Relaxed structures: Sc2Te3

In Sc2Te3, a fraction x of the Te atoms was replaced by Se. Every composition used one cell of 10 atoms with 6 of these sites, and the atoms and the lattice relaxed.

Sc2Te3 (R-3c), relaxed in HSE06 (VASP):
{"group": "R-3c", "cell": {"a": 7.267, "c": 19.924}, "sites": [["Sc", "12c", 0, 0, 0.1598], ["Te", "18e", 0, 0.3187, 0.75]]}

Sc4Te5Se (C2), relaxed in PBEsol (GPAW):
{"group": "C2", "cell": {"a": 12.224, "b": 7.064, "c": 7.609, "beta": 121.17}, "sites": [["Sc", "4c", 0.0801, 0.7565, 0.2742], ["Sc", "4c", 0.0893, 0.2424, 0.7594], ["Se", "2b", 0, 0.9397, 0.5], ["Te", "2a", 0, 0.0749, 0], ["Te", "4c", 0.1615, 0.5844, 0.0023], ["Te", "4c", 0.1644, 0.4093, 0.4953]]}

Sc4Te5Se (C2), relaxed in r2SCAN (VASP):
{"group": "C2", "cell": {"a": 12.458, "b": 7.194, "c": 7.717, "beta": 121.36}, "sites": [["Sc", "4c", 0.0826, 0.7567, 0.2801], ["Sc", "4c", 0.0912, 0.2416, 0.7651], ["Se", "2b", 0, 0.9428, 0.5], ["Te", "2a", 0, 0.0696, 0], ["Te", "4c", 0.1591, 0.5877, 0.0005], ["Te", "4c", 0.1617, 0.4078, 0.4963]]}

Sc4Te3Se3 (C2), relaxed in HSE06 (VASP):
{"group": "C2", "cell": {"a": 12.111, "b": 7.032, "c": 7.585, "beta": 122.45}, "sites": [["Sc", "4c", 0.0738, 0.2493, 0.7722], ["Sc", "4c", 0.1072, 0.7499, 0.2849], ["Se", "2a", 0, 0.446, 0], ["Se", "4c", 0.155, 0.0881, 0.5049], ["Te", "2b", 0, 0.5729, 0.5], ["Te", "4c", 0.1622, 0.9031, 0.9939]]}

Sc4Te3Se3 (C2), relaxed in PBEsol (GPAW):
{"group": "C2", "cell": {"a": 11.907, "b": 6.929, "c": 7.506, "beta": 122.18}, "sites": [["Sc", "4c", 0.0706, 0.2489, 0.7664], ["Sc", "4c", 0.1055, 0.7513, 0.279], ["Se", "2a", 0, 0.4443, 0], ["Se", "4c", 0.1576, 0.0836, 0.5079], ["Te", "2b", 0, 0.5783, 0.5], ["Te", "4c", 0.1659, 0.9049, 0.9925]]}

Sc4Te3Se3 (C2), relaxed in r2SCAN (VASP):
{"group": "C2", "cell": {"a": 12.127, "b": 7.037, "c": 7.613, "beta": 122.38}, "sites": [["Sc", "4c", 0.0733, 0.2493, 0.7713], ["Sc", "4c", 0.1069, 0.7498, 0.2841], ["Se", "2a", 0, 0.4441, 0], ["Se", "4c", 0.1557, 0.0876, 0.504], ["Te", "2b", 0, 0.5741, 0.5], ["Te", "4c", 0.163, 0.9043, 0.9949]]}

Sc4TeSe5 (C2), relaxed in PBEsol (GPAW):
{"group": "C2", "cell": {"a": 11.685, "b": 6.744, "c": 7.399, "beta": 123.2}, "sites": [["Sc", "4c", 0.0903, 0.7566, 0.283], ["Sc", "4c", 0.1014, 0.2432, 0.7705], ["Se", "2b", 0, 0.5643, 0.5], ["Se", "4c", 0.1557, 0.9118, 0.0042], ["Se", "4c", 0.1582, 0.0959, 0.4966], ["Te", "2a", 0, 0.4207, 0]]}

Sc4TeSe5 (C2), relaxed in r2SCAN (VASP):
{"group": "C2", "cell": {"a": 11.855, "b": 6.84, "c": 7.486, "beta": 123.31}, "sites": [["Sc", "4c", 0.092, 0.257, 0.7872], ["Sc", "4c", 0.1022, 0.7435, 0.2745], ["Se", "2a", 0, 0.0628, 0], ["Se", "4c", 0.1545, 0.4093, 0.5027], ["Se", "4c", 0.1567, 0.5964, 0.9982], ["Te", "2b", 0, 0.9246, 0.5]]}

Sc2Se3 (R-3c), relaxed in HSE06 (VASP):
{"group": "R-3c", "cell": {"a": 6.752, "c": 18.436}, "sites": [["Sc", "12c", 0, 0, 0.1556], ["Se", "18e", 0, 0.3112, 0.25]]}

Sc2Se3 (R-3c), relaxed in PBEsol (GPAW):
{"group": "R-3c", "cell": {"a": 6.664, "c": 18.332}, "sites": [["Sc", "12c", 0, 0, 0.1572], ["Se", "18e", 0, 0.3153, 0.25]]}
